Relaxed structures: Ba2PCl

Films of Ba2PCl with (11-20) faces were cut to different thicknesses. Each has the bulk's composition, and bare surfaces. The in-plane lattice was held at the bulk's, and all atoms relaxed.

Ba2PCl (R-3m), relaxed in r2SCAN (VASP):
{"group": "R-3m", "cell": {"a": 4.66, "c": 22.643}, "sites": [["Ba", "6c", 0, 0, 0.2413], ["Cl", "3a", 0, 0, 0], ["P", "3b", 0, 0, 0.5]]}

The (11-20) surface of Ba2PCl (R-3m), 4.6 Å film, relaxed in r2SCAN (VASP):
8
Lattice="8.013 -0.005 0 -2.706 7.6053 0 0 0 15.2938" pbc="T T F"
Ba 1.499 1.787 6.651
Cl -1.353 3.803 6.663
Ba 3.808 5.814 6.651
P 4.007 -0.003 6.811
P 2.654 3.8 8.483
Cl 0 0 8.63
Ba 5.161 2.011 8.643
Ba 0.146 5.589 8.643

The (11-20) surface of Ba2PCl (R-3m), 4.6 Å film, relaxed in PBEsol (GPAW):
8
Lattice="7.9245 0.0019 0 -2.6696 7.5031 0 0 0 15.2938" pbc="T T F"
Ba 1.469 1.764 6.647
Ba 3.786 5.741 6.647
Cl -1.335 3.752 6.681
P 3.962 0.001 6.818
P 2.627 3.752 8.476
Cl 0 0 8.613
Ba 5.121 1.989 8.647
Ba 0.134 5.516 8.647

The (11-20) surface of Ba2PCl (R-3m), 6.9 Å film, relaxed in r2SCAN (VASP):
12
Lattice="8.013 -0.005 0 -2.706 7.6053 0 0 0 17.5876" pbc="T T F"
P 4.007 -0.003 6.556
Ba 1.609 1.833 6.587
Ba 3.698 5.767 6.587
Cl -1.353 3.803 6.688
Cl 0 0 8.794
Ba 5.223 1.875 8.794
P 2.654 3.8 8.794
Ba 0.084 5.725 8.794
Cl -1.353 3.803 10.9
P 4.007 -0.003 11.031
Ba 1.609 1.833 11.001
Ba 3.698 5.767 11.001

The (11-20) surface of Ba2PCl (R-3m), 6.9 Å film, relaxed in PBEsol (GPAW):
12
Lattice="7.9245 0.0019 0 -2.6696 7.5031 0 0 0 17.5876" pbc="T T F"
P 3.962 0.001 6.584
Ba 1.564 1.82 6.612
Ba 3.691 5.685 6.612
Cl -1.335 3.752 6.698
Cl 0 0 8.794
Ba 5.175 1.855 8.794
P 2.627 3.752 8.794
Ba 0.08 5.65 8.794
Cl -1.335 3.752 10.889
P 3.962 0.001 11.003
Ba 1.564 1.82 10.975
Ba 3.691 5.685 10.975

The (11-20) surface of Ba2PCl (R-3m), 9.2 Å film, relaxed in r2SCAN (VASP):
16
Lattice="8.013 -0.005 0 -2.706 7.6053 0 0 0 19.8814" pbc="T T F"
P 4.007 -0.003 6.6
Ba 1.553 1.84 6.57
Ba 3.754 5.76 6.57
Cl -1.353 3.803 6.779
Cl 0 0 8.639
P 2.654 3.8 8.622
Ba 5.164 1.853 8.73
Ba 0.143 5.747 8.73
Ba 1.496 1.945 11.152
Cl -1.353 3.803 11.242
Ba 3.811 5.656 11.152
P 4.007 -0.003 11.259
Cl 0 0 13.102
Ba 5.107 1.957 13.312
P 2.654 3.8 13.281
Ba 0.2 5.643 13.312

The (11-20) surface of Ba2PCl (R-3m), 9.2 Å film, relaxed in PBEsol (GPAW):
16
Lattice="7.9245 0.0019 0 -2.6696 7.5031 0 0 0 19.8814" pbc="T T F"
Ba 1.518 1.823 6.604
Ba 3.737 5.682 6.604
P 3.962 0.001 6.654
Cl -1.335 3.752 6.804
Cl 0 0 8.636
P 2.627 3.752 8.643
Ba 5.123 1.84 8.754
Ba 0.132 5.665 8.754
Ba 1.467 1.914 11.128
Ba 3.788 5.591 11.128
P 3.962 0.001 11.238
Cl -1.335 3.752 11.246
Cl 0 0 13.077
P 2.627 3.752 13.227
Ba 5.072 1.93 13.278
Ba 0.183 5.575 13.278
